Na6GeO (P-6m2)

Na6GeO was built from Na6CS (P-6m2; itself made from Na3Sb by substitution) by replacing S by O, then replacing C by Ge.

How was it computed?
VASP relaxed the cell in PBE, with PBE PAW potentials (O, Na_pv, Ge_d), a 520 eV cutoff, Gaussian smearing of 0.1 eV. A copy was also relaxed with the machine-learned potential SevenNet-l3i5.

Computing times, on virtual CPUs of a shared server
Method | k-points | One run
PBE (VASP) | 9×9×5 | 3.4 min on 1 CPU
r2SCAN (VASP) | 9×9×5 | 7.4 min on 4 CPUs
SevenNet-l3i5 | n/a | under 1 s on 1 CPU
One run is the wall time to compute the 8-atom cell from scratch, at fixed geometry with those k-points, plus any analysis of its bands, orbitals and charges, which differs between methods.

A machine-learned potential finds that this structure, once disturbed, distorts and gains at least 148 meV per atom. The density of states is a broadened average over interpolated bands, and can be 20% or more from the value at the Fermi level itself. The k-mesh alone can make changes of about 3% in the density of states, so its trend here is hardly resolved.

Where are the atoms?
The crystal is hexagonal (P-6m2). Its primitive cell in POSCAR format:
Na6GeO
1.0
5.0376 0 0
-2.5188 4.3627 0
0 0 8.435
Ge Na O
1 6 1
Direct
0.3333 0.6667 0
0.3333 0.6667 0.668
0.6667 0.3333 0.2064
0 0 0
0 0 0.5
0.3333 0.6667 0.332
0.6667 0.3333 0.7936
0.6667 0.3333 0.5

What is known of its stability?
At 0 K, SevenNet-l3i5 finds it unstable, with imaginary vibration at the zone centre (down to 205i cm⁻¹).

What does the calculation predict?
Property | Method and value
Formation energy (eV/atom) | PBE gives −0.264, SevenNet-l3i5 gives −0.275
Volume per atom (Å³) | PBE gives 23.17, SevenNet-l3i5 gives 22.18
Density of states at E_F (states/eV per atom) | PBE gives 0.34

It has no band gap in PBE.